Relaxed structures: Ta3TiC4

One point defect at a time was put into Ta3TiC4: Ti vacancy; Ta vacancy (site 1 of 2); Ti-on-Ta antisite (site 2 of 2). The perfect cell has 32 atoms. Its lattice was held, and the atoms relaxed.

Ta3TiC4 (Cmmm), relaxed in r2SCAN (VASP):
{"group": "Cmmm", "cell": {"a": 6.273, "b": 8.88, "c": 3.138}, "sites": [["C", "4g", 0.2477, 0.5, 0], ["C", "4j", 0, 0.2513, 0.5], ["Ta", "2d", 0, 0, 0.5], ["Ta", "4e", 0.25, 0.25, 0], ["Ti", "2c", 0, 0.5, 0.5]]}

A neutral Ti vacancy in Ta3TiC4 (Cmmm), 32-atom cell, relaxed in r2SCAN (VASP):
{"group": "Fmmm", "cell": {"a": 6.276, "b": 12.547, "c": 17.76}, "sites": [["C", "8i", 0, 0, 0.1233], ["C", "8i", 0, 0, 0.3714], ["C", "16k", 0.25, 0.1259, 0.25], ["C", "16m", 0, 0.2496, 0.3743], ["C", "16o", 0.2424, 0.1269, 0], ["Ta", "8h", 0, 0.2396, 0.5], ["Ta", "8i", 0, 0, 0.2476], ["Ta", "32p", 0.2476, 0.1234, 0.3789], ["Ti", "4a", 0, 0, 0], ["Ti", "8c", 0, 0.25, 0.25]]}

A neutral Ti vacancy in Ta3TiC4 (Cmmm), 32-atom cell, relaxed in PBEsol (VASP):
{"group": "Fmmm", "cell": {"a": 6.24, "b": 12.468, "c": 17.647}, "sites": [["C", "8i", 0, 0, 0.1277], ["C", "8i", 0, 0, 0.3768], ["C", "16k", 0.25, 0.1264, 0.25], ["C", "16m", 0, 0.2498, 0.1258], ["C", "16o", 0.2434, 0.1262, 0.5], ["Ta", "8h", 0, 0.2408, 0], ["Ta", "8i", 0, 0, 0.2523], ["Ta", "32p", 0.2479, 0.1235, 0.1219], ["Ti", "4b", 0, 0, 0.5], ["Ti", "8c", 0, 0.25, 0.25]]}

A neutral Ta vacancy (site 1 of 2) in Ta3TiC4 (Cmmm), 32-atom cell, relaxed in r2SCAN (VASP):
{"group": "C2/m", "cell": {"a": 12.547, "b": 6.276, "c": 10.872, "beta": 125.24}, "sites": [["C", "4i", 0.1224, 0, 0.7484], ["C", "4i", 0.1237, 0.5, 0.25], ["C", "4i", 0.1251, 0, 0.25], ["C", "4i", 0.1291, 0.5, 0.7586], ["C", "8j", 0.1242, 0.2501, 0.9994], ["C", "8j", 0.1267, 0.2433, 0.4988], ["Ta", "2a", 0, 0, 0], ["Ta", "2b", 0, 0.5, 0], ["Ta", "2c", 0, 0, 0.5], ["Ta", "4i", 0.238, 0.5, 0.4991], ["Ta", "4i", 0.2474, 0, 0.9946], ["Ta", "8j", 0.2423, 0.2541, 0.7407], ["Ti", "8j", 0.0021, 0.2523, 0.2576]]}

A neutral Ta vacancy (site 1 of 2) in Ta3TiC4 (Cmmm), 32-atom cell, relaxed in PBEsol (VASP):
{"group": "C2/m", "cell": {"a": 12.468, "b": 6.24, "c": 10.803, "beta": 125.24}, "sites": [["C", "4i", 0.122, 0.5, 0.2486], ["C", "4i", 0.1236, 0, 0.75], ["C", "4i", 0.1246, 0.5, 0.7501], ["C", "4i", 0.1276, 0, 0.2568], ["C", "8j", 0.1242, 0.2499, 0.499], ["C", "8j", 0.1257, 0.2553, 0.9984], ["Ta", "2b", 0, 0.5, 0], ["Ta", "2c", 0, 0, 0.5], ["Ta", "2d", 0, 0.5, 0.5], ["Ta", "4i", 0.2393, 0, 0.9991], ["Ta", "4i", 0.2475, 0.5, 0.4949], ["Ta", "8j", 0.2433, 0.2464, 0.2421], ["Ti", "8j", 0.0017, 0.2481, 0.7564]]}

A neutral Ti-on-Ta antisite (site 2 of 2) in Ta3TiC4 (Cmmm), 32-atom cell, relaxed in r2SCAN (VASP):
{"group": "Fmmm", "cell": {"a": 6.276, "b": 12.547, "c": 17.76}, "sites": [["C", "8i", 0, 0, 0.1248], ["C", "8i", 0, 0, 0.3744], ["C", "16k", 0.25, 0.124, 0.25], ["C", "16m", 0, 0.25, 0.3757], ["C", "16o", 0.2488, 0.1254, 0], ["Ta", "4b", 0, 0, 0.5], ["Ta", "8c", 0, 0.25, 0.25], ["Ta", "32p", 0.249, 0.1243, 0.1238], ["Ti", "4a", 0, 0, 0], ["Ti", "8h", 0, 0.2482, 0], ["Ti", "8i", 0, 0, 0.2504]]}

A neutral Ti-on-Ta antisite (site 2 of 2) in Ta3TiC4 (Cmmm), 32-atom cell, relaxed in PBEsol (VASP):
{"group": "Fmmm", "cell": {"a": 6.24, "b": 12.468, "c": 17.647}, "sites": [["C", "8i", 0, 0, 0.1247], ["C", "8i", 0, 0, 0.3742], ["C", "16k", 0.25, 0.1235, 0.25], ["C", "16m", 0, 0.2499, 0.376], ["C", "16o", 0.2484, 0.1256, 0], ["Ta", "4b", 0, 0, 0.5], ["Ta", "8c", 0, 0.25, 0.25], ["Ta", "32p", 0.2491, 0.1244, 0.124], ["Ti", "4a", 0, 0, 0], ["Ti", "8h", 0, 0.2486, 0], ["Ti", "8i", 0, 0, 0.2503]]}
